Relaxed structures: MgSeO4

Biaxial strain was applied to MgSeO4 in the (001) plane. Positive strain is tensile. Indices refer to the conventional cell of the ordered crystal (I-4). The atoms and the rest of the lattice relaxed, so that the only stress is the imposed one.

MgSeO4 (I-4), -1.5% biaxial strain in the (001) plane, relaxed in r2SCAN (our DFT code):
{"group": "I-4", "cell": {"a": 5.287, "c": 7.839}, "sites": [["Mg", "2a", 0, 0, 0], ["O", "8g", 0.132, 0.2815, 0.8681], ["Se", "2d", 0, 0.5, 0.75]]}

MgSeO4 (I-4), -1.5% biaxial strain in the (001) plane, relaxed in PBEsol (our DFT code):
{"group": "I-4", "cell": {"a": 5.321, "c": 7.846}, "sites": [["Mg", "2a", 0, 0, 0], ["O", "8g", 0.1322, 0.2812, 0.8684], ["Se", "2d", 0, 0.5, 0.75]]}

MgSeO4 (I-4), -1.5% biaxial strain in the (001) plane, relaxed in MS0 (VASP):
{"group": "I-4", "cell": {"a": 5.289, "c": 7.853}, "sites": [["Mg", "2a", 0, 0, 0], ["O", "8g", 0.1353, 0.2797, 0.8688], ["Se", "2d", 0, 0.5, 0.75]]}

MgSeO4 (I-4), -0.75% biaxial strain in the (001) plane, relaxed in r2SCAN (our DFT code):
{"group": "I-4", "cell": {"a": 5.327, "c": 7.776}, "sites": [["Mg", "2a", 0, 0, 0], ["O", "8g", 0.1295, 0.2821, 0.8689], ["Se", "2d", 0, 0.5, 0.75]]}

MgSeO4 (I-4), -0.75% biaxial strain in the (001) plane, relaxed in PBEsol (our DFT code):
{"group": "I-4", "cell": {"a": 5.362, "c": 7.78}, "sites": [["Mg", "2a", 0, 0, 0], ["O", "8g", 0.1297, 0.2818, 0.8692], ["Se", "2d", 0, 0.5, 0.75]]}

MgSeO4 (I-4), -0.75% biaxial strain in the (001) plane, relaxed in MS0 (VASP):
{"group": "I-4", "cell": {"a": 5.329, "c": 7.786}, "sites": [["Mg", "2a", 0, 0, 0], ["O", "8g", 0.1329, 0.2803, 0.8697], ["Se", "2d", 0, 0.5, 0.75]]}

MgSeO4 (I-4), +0.75% biaxial strain in the (001) plane, relaxed in r2SCAN (our DFT code):
{"group": "I-4", "cell": {"a": 5.408, "c": 7.644}, "sites": [["Mg", "2a", 0, 0, 0], ["O", "8g", 0.1246, 0.2832, 0.8706], ["Se", "2d", 0, 0.5, 0.75]]}

MgSeO4 (I-4), +0.75% biaxial strain in the (001) plane, relaxed in PBEsol (our DFT code):
{"group": "I-4", "cell": {"a": 5.443, "c": 7.643}, "sites": [["Mg", "2a", 0, 0, 0], ["O", "8g", 0.1249, 0.2831, 0.8711], ["Se", "2d", 0, 0.5, 0.75]]}

MgSeO4 (I-4), +0.75% biaxial strain in the (001) plane, relaxed in MS0 (VASP):
{"group": "I-4", "cell": {"a": 5.409, "c": 7.644}, "sites": [["Mg", "2a", 0, 0, 0], ["O", "8g", 0.1284, 0.2816, 0.8715], ["Se", "2d", 0, 0.5, 0.75]]}

MgSeO4 (I-4), +1.5% biaxial strain in the (001) plane, relaxed in r2SCAN (our DFT code):
{"group": "I-4", "cell": {"a": 5.448, "c": 7.574}, "sites": [["Mg", "2a", 0, 0, 0], ["O", "8g", 0.1223, 0.2838, 0.8716], ["Se", "2d", 0, 0.5, 0.75]]}

MgSeO4 (I-4), +1.5% biaxial strain in the (001) plane, relaxed in PBEsol (our DFT code):
{"group": "I-4", "cell": {"a": 5.483, "c": 7.576}, "sites": [["Mg", "2a", 0, 0, 0], ["O", "8g", 0.1225, 0.2836, 0.872], ["Se", "2d", 0, 0.5, 0.75]]}

MgSeO4 (I-4), +1.5% biaxial strain in the (001) plane, relaxed in MS0 (VASP):
{"group": "I-4", "cell": {"a": 5.45, "c": 7.574}, "sites": [["Mg", "2a", 0, 0, 0], ["O", "8g", 0.126, 0.2822, 0.8724], ["Se", "2d", 0, 0.5, 0.75]]}

MgSeO4 (I-4), +1.5% biaxial strain in the (001) plane, other dimensions held, relaxed in r2SCAN (our DFT code):
{"group": "I-4", "cell": {"a": 5.448, "c": 7.71}, "sites": [["Mg", "2a", 0, 0, 0], ["O", "8g", 0.1182, 0.2821, 0.8698], ["Se", "2d", 0, 0.5, 0.75]]}

MgSeO4 (I-4), +1.5% biaxial strain in the (001) plane, other dimensions held, relaxed in PBEsol (our DFT code):
{"group": "I-4", "cell": {"a": 5.483, "c": 7.712}, "sites": [["Mg", "2a", 0, 0, 0], ["O", "8g", 0.1185, 0.282, 0.8703], ["Se", "2d", 0, 0.5, 0.75]]}

MgSeO4 (I-4), +1.5% biaxial strain in the (001) plane, other dimensions held, relaxed in MS0 (VASP):
{"group": "I-4", "cell": {"a": 5.45, "c": 7.716}, "sites": [["Mg", "2a", 0, 0, 0], ["O", "8g", 0.1218, 0.2805, 0.8707], ["Se", "2d", 0, 0.5, 0.75]]}
